Relaxed structures: Pd2GeSi

Films of Pd2GeSi were cut with (010) or (100) faces. Each has the bulk's composition, and bare surfaces. Indices refer to the conventional cell of the ordered crystal (Pmn21). The in-plane lattice was held at the bulk's, and all atoms relaxed.

The (010) surface of Pd2GeSi (Pmn21), 11.6 Å film, relaxed in PBE (Quantum ESPRESSO):
16
Lattice="6.2739 0 0 0 3.4711 0 0 0 23.8571" pbc="T T F"
Ge 2.69 1.736 6.564
Pd 1.171 0 7.693
Pd 5.004 1.736 7.684
Si 3.585 0 8.572
Si 0.49 1.736 9.383
Pd 4.324 1.736 10.421
Pd 1.98 0 10.465
Ge 5.852 0 11.482
Ge 2.715 1.736 12.375
Pd 1.187 0 13.436
Pd 5.117 1.736 13.392
Si 3.627 0 14.474
Si 0.448 1.736 15.285
Pd 1.867 0 16.173
Pd 4.308 1.736 16.164
Ge 5.827 0 17.293

The (100) surface of Pd2GeSi (Pmn21), 8.7 Å film, relaxed in PBE (Quantum ESPRESSO):
20
Lattice="5.8173 0 0 0 6.2739 0 0 0 19.9367" pbc="T T F"
Ge 2.507 2.748 6.472
Si 5.425 0.306 6.716
Pd 4.454 4.35 6.7
Pd 1.461 5.076 6.696
Pd 4.394 1.926 8.247
Si 0.394 3.568 8.19
Ge 3.256 5.85 8.239
Pd 1.365 1.235 8.257
Si 5.425 0.457 9.968
Ge 2.53 2.737 9.968
Pd 4.477 4.354 9.968
Pd 1.405 5.072 9.968
Pd 1.365 1.235 11.68
Pd 4.394 1.926 11.69
Si 0.394 3.568 11.747
Ge 3.256 5.85 11.698
Si 5.425 0.306 13.221
Pd 4.454 4.35 13.236
Pd 1.461 5.076 13.241
Ge 2.507 2.748 13.464
